Relaxed structures: InGa3Al2Sb6

One point defect at a time was put into InGa3Al2Sb6: Ga-on-Al antisite (site 2 of 2); Sb-on-Ga antisite (site 1 of 3). The perfect cell has 36 atoms. Its lattice was held, and the atoms relaxed.

InGa3Al2Sb6 (C2), relaxed in r2SCAN:
{"group": "C2", "cell": {"a": 6.218, "b": 18.663, "c": 6.213, "beta": 90.02}, "sites": [["Al", "2b", 0, 0.1665, 0.5], ["Al", "2b", 0, 0.8358, 0.5], ["Ga", "2a", 0, 0.3347, 0], ["Ga", "2a", 0, 0.9993, 0], ["Ga", "2b", 0, 0.4973, 0.5], ["In", "2a", 0, 0.6666, 0], ["Sb", "4c", 0.2401, 0.2538, 0.7408], ["Sb", "4c", 0.2417, 0.0793, 0.2603], ["Sb", "4c", 0.2496, 0.4169, 0.2455]]}

InGa3Al2Sb6 (C2), relaxed in PBEsol:
{"group": "C2", "cell": {"a": 6.194, "b": 18.59, "c": 6.188, "beta": 90.02}, "sites": [["Al", "2b", 0, 0.1663, 0.5], ["Al", "2b", 0, 0.8358, 0.5], ["Ga", "2a", 0, 0.3348, 0], ["Ga", "2a", 0, 0.9995, 0], ["Ga", "2b", 0, 0.4971, 0.5], ["In", "2a", 0, 0.6667, 0], ["Sb", "4c", 0.24, 0.2538, 0.741], ["Sb", "4c", 0.2424, 0.0792, 0.2603], ["Sb", "4c", 0.2497, 0.4169, 0.2452]]}

A neutral Ga-on-Al antisite (site 2 of 2) in InGa3Al2Sb6 (C2), 36-atom cell, relaxed in r2SCAN:
36
Lattice="6.2192 0 -6.2137 -3.108 -9.3316 -6.2121 -3.108 9.3316 -6.2121" pbc="T T T"
Al 0.004 -3.064 -15.53
Al 0.007 3.109 -15.534
Sb -1.499 1.482 -14.041
Sb 1.503 4.743 -14.041
Sb 1.562 -1.552 -13.948
Ga -3.111 -3.087 -12.427
Ga 0.002 -0.013 -12.425
In -3.107 3.111 -12.422
Ga 3.108 9.314 -12.428
Sb -1.557 -1.552 -10.903
Sb 1.554 7.779 -10.9
Sb 1.618 -4.595 -10.815
Sb -4.713 1.476 -10.81
Sb 1.504 1.482 -10.809
Sb -1.499 4.743 -10.81
Al 0.001 -3.064 -9.32
Ga -3.107 -0.051 -9.318
Ga 3.111 -0.051 -9.319
Al -0.002 3.109 -9.316
Ga 0.001 9.28 -9.319
Sb -1.614 -4.596 -7.824
Sb -1.502 1.476 -7.827
Sb 4.716 1.479 -7.831
Sb 1.494 4.737 -7.823
Sb 1.558 -1.552 -7.739
Sb -1.555 7.776 -7.742
Ga -3.104 -3.087 -6.21
Ga 3.11 -3.085 -6.213
Ga 0.004 -0.017 -6.21
In -3.108 3.111 -6.215
In 3.11 3.109 -6.213
Sb -1.552 -1.555 -4.682
Sb 1.505 1.479 -4.595
Sb -1.493 4.736 -4.601
Ga 0.001 -3.057 -3.106
Al 0.001 3.106 -3.106

A neutral Ga-on-Al antisite (site 2 of 2) in InGa3Al2Sb6 (C2), 36-atom cell, relaxed in PBEsol:
36
Lattice="6.195 0 -6.1889 -3.0959 -9.2952 -6.1873 -3.0959 9.2952 -6.1873" pbc="T T T"
Al 0.004 -3.051 -15.468
Al 0.007 3.095 -15.472
Sb -1.497 1.475 -13.985
Sb 1.498 4.725 -13.985
Sb 1.556 -1.544 -13.89
Ga -3.1 -3.074 -12.378
Ga 0.002 -0.01 -12.376
Ga 3.096 9.281 -12.379
Sb -1.552 -1.544 -10.861
Sb 1.548 7.75 -10.858
Sb 1.613 -4.577 -10.773
Sb -4.691 1.469 -10.767
Sb 1.501 1.475 -10.767
Sb -1.494 4.725 -10.766
Al 0 -3.051 -9.283
Ga -3.095 -0.054 -9.281
Ga 3.099 -0.054 -9.282
Al -0.003 3.095 -9.279
Ga 0.001 9.241 -9.282
Sb -1.608 -4.578 -7.791
Sb -1.5 1.469 -7.795
Sb 4.693 1.472 -7.8
Sb 1.488 4.718 -7.791
Sb 1.553 -1.546 -7.706
Sb -1.551 7.746 -7.711
In 0.002 -6.195 -6.185
Ga -3.091 -3.074 -6.184
Ga 3.098 -3.075 -6.188
Ga 0.004 -0.014 -6.185
In -3.097 3.1 -6.19
In 3.098 3.099 -6.188
Sb -1.544 -1.549 -4.664
Sb 1.503 1.472 -4.577
Sb -1.487 4.717 -4.584
Ga 0.001 -3.043 -3.094
Al 0.001 3.092 -3.094

A neutral Sb-on-Ga antisite (site 1 of 3) in InGa3Al2Sb6 (C2), 36-atom cell, relaxed in r2SCAN:
36
Lattice="6.2192 0 -6.2137 -3.108 -9.3316 -6.2121 -3.108 9.3316 -6.2121" pbc="T T T"
Al 0.04 -3.08 -15.503
Al 0.03 3.12 -15.455
Sb -1.516 1.473 -14.039
Sb 1.501 4.768 -13.996
Sb 1.579 -1.568 -13.925
Ga -0.035 -0.034 -12.453
Ga -3.105 -3.062 -12.424
In -3.083 3.109 -12.398
Sb -1.529 -1.583 -10.88
Sb 1.424 1.488 -10.876
Sb 1.642 -4.661 -10.815
Sb -1.484 4.766 -10.822
Sb 1.503 7.716 -10.804
Sb -4.455 1.595 -10.503
Ga 2.969 -0.105 -9.452
Al 0.002 -3.146 -9.319
Al 0.002 3.129 -9.319
Ga 0.002 9.321 -9.319
Ga -2.966 -0.105 -9.186
Sb 4.458 1.595 -8.135
Sb -1.639 -4.661 -7.822
Sb 1.533 -1.583 -7.758
Sb -1.42 1.488 -7.762
Sb 1.487 4.766 -7.816
Sb -1.5 7.716 -7.834
Sb -3.108 -9.161 -6.212
Ga -3.108 -3.133 -6.212
Ga 3.108 -3.062 -6.214
Ga 0.038 -0.034 -6.185
In -3.108 3.098 -6.212
In 3.086 3.109 -6.239
Sb -1.576 -1.568 -4.713
Sb 1.519 1.473 -4.598
Sb -1.498 4.768 -4.642
Al -0.026 3.12 -3.183
Al -0.037 -3.08 -3.135

A neutral Sb-on-Ga antisite (site 1 of 3) in InGa3Al2Sb6 (C2), 36-atom cell, relaxed in PBEsol:
36
Lattice="6.195 0 -6.1889 -3.0959 -9.2952 -6.1873 -3.0959 9.2952 -6.1873" pbc="T T T"
Al 0.035 -3.083 -15.419
Al 0.003 3.125 -15.413
Sb -1.494 1.466 -13.986
Sb 1.503 4.739 -13.955
Sb 1.562 -1.55 -13.869
Ga -3.08 -3.07 -12.358
Ga -0.015 -0.023 -12.383
In -3.07 3.106 -12.39
Sb 1.626 -4.602 -10.772
Sb -1.532 -1.558 -10.845
Sb 1.454 1.486 -10.804
Sb -1.475 4.722 -10.791
Sb 1.46 7.648 -10.733
Sb -4.49 1.598 -10.533
Ga 3.003 -0.103 -9.378
Ga 0.002 -9.293 -9.282
Al 0.002 -3.093 -9.282
Al 0.002 3.104 -9.282
Ga -3 -0.103 -9.186
Sb 4.493 1.598 -8.03
Sb -1.623 -4.602 -7.792
Sb -1.451 1.486 -7.76
Sb 1.478 4.722 -7.773
Sb -1.457 7.648 -7.83
Sb 1.535 -1.558 -7.719
Sb -3.096 -9.213 -6.187
Ga -3.096 -3.097 -6.187
Ga 3.083 -3.07 -6.206
Ga 0.019 -0.023 -6.18
In -3.096 3.087 -6.187
In 3.073 3.106 -6.174
Sb -1.559 -1.55 -4.694
Sb 1.498 1.466 -4.578
Sb -1.499 4.739 -4.609
Al 0 3.125 -3.15
Al -0.032 -3.083 -3.145
